Relaxed structures: ZrCuSiAs

In ZrCuSiAs, one Zr atom in 8 was replaced by Nb, Hf or Ta. All runs used one cell of 32 atoms, in which the atoms and the lattice relaxed.

Nb substituting for Zr in ZrCuSiAs (P4/nmm), 1 in 8, relaxed in PBEsol (VASP):
{"group": "I4mm", "cell": {"a": 7.246, "c": 19.039}, "sites": [["As", "2a", 0, 0, 0.4098], ["As", "2a", 0, 0, 0.912], ["As", "4b", 0, 0.5, 0.4102], ["As", "8c", 0.246, 0.246, 0.5902], ["Cu", "8d", 0, 0.2491, 0.5], ["Cu", "8d", 0, 0.2514, 0.0007], ["Nb", "2a", 0, 0, 0.6424], ["Si", "8d", 0, 0.2482, 0.749], ["Si", "8d", 0, 0.2503, 0.2492], ["Zr", "2a", 0, 0, 0.1382], ["Zr", "4b", 0, 0.5, 0.1381], ["Zr", "8c", 0.2499, 0.2499, 0.8612]]}

Hf substituting for Zr in ZrCuSiAs (P4/nmm), 1 in 8, relaxed in PBEsol (VASP):
{"group": "I4mm", "cell": {"a": 7.277, "c": 18.993}, "sites": [["As", "2a", 0, 0, 0.4103], ["As", "2a", 0, 0, 0.9111], ["As", "4b", 0, 0.5, 0.4107], ["As", "8c", 0.2491, 0.2491, 0.5896], ["Cu", "8d", 0, 0.2495, 0.4999], ["Cu", "8d", 0, 0.2504, 0.0003], ["Hf", "2a", 0, 0, 0.6383], ["Si", "8d", 0, 0.2495, 0.7497], ["Si", "8d", 0, 0.2499, 0.2498], ["Zr", "2a", 0, 0, 0.1377], ["Zr", "4b", 0, 0.5, 0.1378], ["Zr", "8c", 0.2499, 0.2499, 0.862]]}

Ta substituting for Zr in ZrCuSiAs (P4/nmm), 1 in 8, relaxed in PBEsol (VASP):
{"group": "I4mm", "cell": {"a": 7.244, "c": 19.05}, "sites": [["As", "2a", 0, 0, 0.4095], ["As", "2a", 0, 0, 0.9122], ["As", "4b", 0, 0.5, 0.4102], ["As", "8c", 0.2456, 0.2456, 0.5903], ["Cu", "8d", 0, 0.2488, 0.4998], ["Cu", "8d", 0, 0.2517, 0.0008], ["Si", "8d", 0, 0.2483, 0.7489], ["Si", "8d", 0, 0.2501, 0.2492], ["Ta", "2a", 0, 0, 0.6429], ["Zr", "2a", 0, 0, 0.1382], ["Zr", "4b", 0, 0.5, 0.1383], ["Zr", "8c", 0.2498, 0.2498, 0.861]]}
